Computed properties of Sr8AsP5 (I-4)

The starting structure is a calculated one from the Alexandria database (agm006106220).

How was it computed?
r2SCAN: meta-GGA DFT (our DFT code), gave the structure
PBEsol: plane-wave DFT (our DFT code), relaxed for itself
PET-MAD-S 1.6: machine-learned potential, relaxed for itself

Computing times, on virtual CPUs of a shared AMD EPYC server
Method | k-points | One run
r2SCAN (our DFT code) | 5×5×5 | 2.6 min on 1 CPU
r2SCAN (VASP) | 5×5×5 | not given
PBEsol (our DFT code) | 5×5×5 | 90 s on 1 CPU
r2SCAN+rVV10 (VASP) | 5×5×5 | not given
MGGAC (VASP) | 5×5×5 | not given
HSE06 (our DFT code) | 5×5×5 | 97 s on 8 CPUs
HSE03 (our DFT code) | 5×5×5 | 89 s on 8 CPUs
PET-MAD-S 1.6 | n/a | under 1 s on 1 CPU
One run is the wall time to compute the 14-atom cell from scratch, at fixed geometry with those k-points, plus any analysis of its bands, orbitals and charges, which differs between methods.

The formation energy's elemental references include orthorhombic P. The density of states is a broadened average over interpolated bands, and can be 20% or more from the value at the Fermi level itself. The k-mesh alone can make changes of about 3% in the density of states, so its trend here is hardly resolved.

Where are the atoms?
The crystal is tetragonal (I-4). Its primitive cell in POSCAR format:
Sr8AsP5
1.0
-4.652 -4.652 4.6392
4.652 4.652 4.6392
-4.652 4.652 -4.6392
P As Sr
5 1 8
Direct
0.75 0.25 0.5
0.8762 0.7512 0.3762
0.2488 0.625 0.125
0.375 0.5 0.6238
0.5 0.1238 0.875
0 0 0
0.4909 0.3764 0.2513
0.6236 0.8749 0.1145
0.1251 0.2396 0.7487
0.7604 0.5091 0.8855
0.2657 0.0133 0.3928
0.9867 0.3795 0.2524
0.6205 0.8729 0.6072
0.1271 0.7343 0.7476

What does the calculation predict?
Formation energy (eV/atom): r2SCAN gives −1.235, PBEsol gives −1.057, PET-MAD-S 1.6 gives −1.264
Bulk modulus (GPa): PBEsol gives 43, PET-MAD-S 1.6 gives 44
Density of states within 0.4 eV of E_F (states/eV per atom): r2SCAN gives 0.86, PBEsol gives 0.83
Shear modulus (GPa): PBEsol gives 23, PET-MAD-S 1.6 gives 23

What is known of its stability?
At 0 K, PBEsol finds no imaginary vibration at the zone centre.